Relaxed structures: CoAu5In2Bi2

Hydrostatic pressure was applied to CoAu5In2Bi2. The atoms and the lattice relaxed at each pressure.

CoAu5In2Bi2 (P3m1), unstable to distortion according to a learned potential, relaxed in PBEsol (GPAW):
{"group": "P3m1", "cell": {"a": 4.515, "c": 12.035}, "sites": [["Au", "1a", 0, 0, 0.4157], ["Au", "1b", "1/3", "2/3", 0.5069], ["Au", "1b", "1/3", "2/3", 0.9802], ["Au", "1c", "2/3", "1/3", 0.0848], ["Au", "1c", "2/3", "1/3", 0.5925], ["Bi", "1a", 0, 0, 0.1623], ["Bi", "1c", "2/3", "1/3", 0.8422], ["Co", "1a", 0, 0, 0.8985], ["In", "1a", 0, 0, 0.6733], ["In", "1c", "2/3", "1/3", 0.3437]]}

CoAu5In2Bi2 (P3m1), unstable to distortion according to a learned potential, relaxed in BEEF-vdW (VASP):
{"group": "P3m1", "cell": {"a": 4.666, "c": 12.388}, "sites": [["Au", "1a", 0, 0, 0.4146], ["Au", "1b", "1/3", "2/3", 0.5079], ["Au", "1b", "1/3", "2/3", 0.9794], ["Au", "1c", "2/3", "1/3", 0.0849], ["Au", "1c", "2/3", "1/3", 0.5934], ["Bi", "1a", 0, 0, 0.1529], ["Bi", "1c", "2/3", "1/3", 0.8448], ["Co", "1a", 0, 0, 0.9038], ["In", "1a", 0, 0, 0.6762], ["In", "1c", "2/3", "1/3", 0.3422]]}

CoAu5In2Bi2 (P3m1), at 0.5 GPa, relaxed in r2SCAN (VASP):
{"group": "P3m1", "cell": {"a": 4.482, "c": 12.5}, "sites": [["Au", "1a", 0, 0, 0.4134], ["Au", "1b", "1/3", "2/3", 0.5077], ["Au", "1b", "1/3", "2/3", 0.98], ["Au", "1c", "2/3", "1/3", 0.082], ["Au", "1c", "2/3", "1/3", 0.5951], ["Bi", "1a", 0, 0, 0.1674], ["Bi", "1c", "2/3", "1/3", 0.8435], ["Co", "1a", 0, 0, 0.8918], ["In", "1a", 0, 0, 0.6754], ["In", "1c", "2/3", "1/3", 0.3437]]}

CoAu5In2Bi2 (P3m1), at 0.5 GPa, relaxed in PBEsol (GPAW):
{"group": "P3m1", "cell": {"a": 4.51, "c": 11.997}, "sites": [["Au", "1a", 0, 0, 0.4157], ["Au", "1b", "1/3", "2/3", 0.5068], ["Au", "1b", "1/3", "2/3", 0.9803], ["Au", "1c", "2/3", "1/3", 0.085], ["Au", "1c", "2/3", "1/3", 0.5923], ["Bi", "1a", 0, 0, 0.1624], ["Bi", "1c", "2/3", "1/3", 0.842], ["Co", "1a", 0, 0, 0.8989], ["In", "1a", 0, 0, 0.6733], ["In", "1c", "2/3", "1/3", 0.3433]]}

CoAu5In2Bi2 (P3m1), at 0.5 GPa, relaxed in BEEF-vdW (VASP):
{"group": "P3m1", "cell": {"a": 4.654, "c": 12.345}, "sites": [["Au", "1a", 0, 0, 0.4148], ["Au", "1b", "1/3", "2/3", 0.5077], ["Au", "1b", "1/3", "2/3", 0.9795], ["Au", "1c", "2/3", "1/3", 0.0849], ["Au", "1c", "2/3", "1/3", 0.593], ["Bi", "1a", 0, 0, 0.1544], ["Bi", "1c", "2/3", "1/3", 0.8443], ["Co", "1a", 0, 0, 0.9034], ["In", "1a", 0, 0, 0.6761], ["In", "1c", "2/3", "1/3", 0.3418]]}

CoAu5In2Bi2 (P3m1), at 1 GPa, relaxed in r2SCAN (VASP):
{"group": "P3m1", "cell": {"a": 4.477, "c": 12.451}, "sites": [["Au", "1a", 0, 0, 0.4136], ["Au", "1b", "1/3", "2/3", 0.5077], ["Au", "1b", "1/3", "2/3", 0.9801], ["Au", "1c", "2/3", "1/3", 0.0823], ["Au", "1c", "2/3", "1/3", 0.5948], ["Bi", "1a", 0, 0, 0.1676], ["Bi", "1c", "2/3", "1/3", 0.8432], ["Co", "1a", 0, 0, 0.8922], ["In", "1a", 0, 0, 0.6753], ["In", "1c", "2/3", "1/3", 0.3432]]}

CoAu5In2Bi2 (P3m1), at 1 GPa, relaxed in PBEsol (GPAW):
{"group": "P3m1", "cell": {"a": 4.504, "c": 11.962}, "sites": [["Au", "1a", 0, 0, 0.4158], ["Au", "1b", "1/3", "2/3", 0.5066], ["Au", "1b", "1/3", "2/3", 0.9803], ["Au", "1c", "2/3", "1/3", 0.0852], ["Au", "1c", "2/3", "1/3", 0.5922], ["Bi", "1a", 0, 0, 0.1626], ["Bi", "1c", "2/3", "1/3", 0.8418], ["Co", "1a", 0, 0, 0.8991], ["In", "1a", 0, 0, 0.6734], ["In", "1c", "2/3", "1/3", 0.343]]}

CoAu5In2Bi2 (P3m1), at 1 GPa, relaxed in BEEF-vdW (VASP):
{"group": "P3m1", "cell": {"a": 4.644, "c": 12.305}, "sites": [["Au", "1a", 0, 0, 0.4149], ["Au", "1b", "1/3", "2/3", 0.5076], ["Au", "1b", "1/3", "2/3", 0.9797], ["Au", "1c", "2/3", "1/3", 0.085], ["Au", "1c", "2/3", "1/3", 0.5927], ["Bi", "1a", 0, 0, 0.1555], ["Bi", "1c", "2/3", "1/3", 0.8439], ["Co", "1a", 0, 0, 0.9031], ["In", "1a", 0, 0, 0.6761], ["In", "1c", "2/3", "1/3", 0.3415]]}

CoAu5In2Bi2 (P3m1), at 2 GPa, relaxed in r2SCAN (VASP):
{"group": "P3m1", "cell": {"a": 4.47, "c": 12.358}, "sites": [["Au", "1a", 0, 0, 0.414], ["Au", "1b", "1/3", "2/3", 0.5076], ["Au", "1b", "1/3", "2/3", 0.9803], ["Au", "1c", "2/3", "1/3", 0.0828], ["Au", "1c", "2/3", "1/3", 0.5944], ["Bi", "1a", 0, 0, 0.1678], ["Bi", "1c", "2/3", "1/3", 0.8427], ["Co", "1a", 0, 0, 0.8928], ["In", "1a", 0, 0, 0.6751], ["In", "1c", "2/3", "1/3", 0.3425]]}

CoAu5In2Bi2 (P3m1), at 2 GPa, relaxed in PBEsol (GPAW):
{"group": "P3m1", "cell": {"a": 4.495, "c": 11.896}, "sites": [["Au", "1a", 0, 0, 0.4159], ["Au", "1b", "1/3", "2/3", 0.5064], ["Au", "1b", "1/3", "2/3", 0.9803], ["Au", "1c", "2/3", "1/3", 0.0855], ["Au", "1c", "2/3", "1/3", 0.5919], ["Bi", "1a", 0, 0, 0.1629], ["Bi", "1c", "2/3", "1/3", 0.8414], ["Co", "1a", 0, 0, 0.8998], ["In", "1a", 0, 0, 0.6734], ["In", "1c", "2/3", "1/3", 0.3424]]}

CoAu5In2Bi2 (P3m1), at 2 GPa, relaxed in BEEF-vdW (VASP):
{"group": "P3m1", "cell": {"a": 4.625, "c": 12.226}, "sites": [["Au", "1a", 0, 0, 0.4153], ["Au", "1b", "1/3", "2/3", 0.5072], ["Au", "1b", "1/3", "2/3", 0.9799], ["Au", "1c", "2/3", "1/3", 0.0851], ["Au", "1c", "2/3", "1/3", 0.5921], ["Bi", "1a", 0, 0, 0.1571], ["Bi", "1c", "2/3", "1/3", 0.8433], ["Co", "1a", 0, 0, 0.9032], ["In", "1a", 0, 0, 0.6761], ["In", "1c", "2/3", "1/3", 0.3408]]}
